Tetragonal CdSc2Ag from first principles

CdSc2Ag was built from MgY2Ag (P4/mmm) by replacing Mg by Cd, then replacing Y by Sc.

Our DFT code relaxed the cell in r2SCAN, with our DFT code's soft PAW datasets, plane waves to 500 eV, Gaussian smearing of 0.1 eV. That geometry also served for RPA@r2SCAN (VASP). A copy was also relaxed with the hybrid HSE06 (our DFT code) and PBEsol (our DFT code).

Computing times, on virtual CPUs of a shared AMD EPYC server
Method | k-points | One run
r2SCAN (our DFT code) | 10×10×5 | 29 s on 1 CPU
r2SCAN (VASP) | 10×10×5 | not given
PBEsol (our DFT code) | 10×10×5 | 20 s on 1 CPU
MS2 (GPAW) | 10×10×5 | not given
HSE06 (our DFT code) | 8×8×4 | 56 s on 2 CPUs
RPA@r2SCAN (VASP) | n/a | not given
One run is the wall time to compute the 4-atom cell from scratch, at fixed geometry with those k-points, plus any analysis of its bands, orbitals and charges, which differs between methods. The RPA's time for a cell covers about twenty starts of its program, on the primitive cell and several k-meshes, which count as one run.

The RPA's numerical error is about 5 meV per atom in a crystal with a clear gap and 15 in one without, or at times three times that, so it doesn't resolve smaller differences. The Fermi velocity is from interpolated bands, which at times puts it 10 to 20% too low. HSE06 tends to make a metal's bands too wide and its moments too large, so a GGA is often nearer to measurement. The density of states is a broadened average over interpolated bands, and can be 20% or more from the value at the Fermi level itself.

{"space_group": "P4/mmm (No. 123)", "abc_angstrom": [3.427, 3.427, 7.113], "angles": [90, 90, 90], "sites": [["Cd", "1c", 0.5, 0.5, 0], ["Sc", "2g", 0, 0, 0.263], ["Ag", "1d", 0.5, 0.5, 0.5]]}

Formation energy (eV/atom): r2SCAN gives −0.312, HSE06 gives −0.316, PBEsol gives −0.313, RPA@r2SCAN gives −0.280
Volume per atom (Å³): r2SCAN gives 20.89, HSE06 gives 21.12, PBEsol gives 20.26
Bulk modulus (GPa): HSE06 gives 77, PBEsol gives 83
Density of states at E_F (states/eV per atom): r2SCAN gives 0.76, HSE06 gives 0.52, PBEsol gives 1.01
Highest phonon at Γ (cm⁻¹): r2SCAN gives 209
Mean Fermi velocity (10⁵ m/s): r2SCAN gives 3.6, HSE06 gives 5.8, PBEsol gives 2.7

It has no band gap in r2SCAN, and the states at the Fermi level are mainly Sc d. It has none in HSE06 either.

At 0 K, r2SCAN finds no imaginary vibration at the zone centre.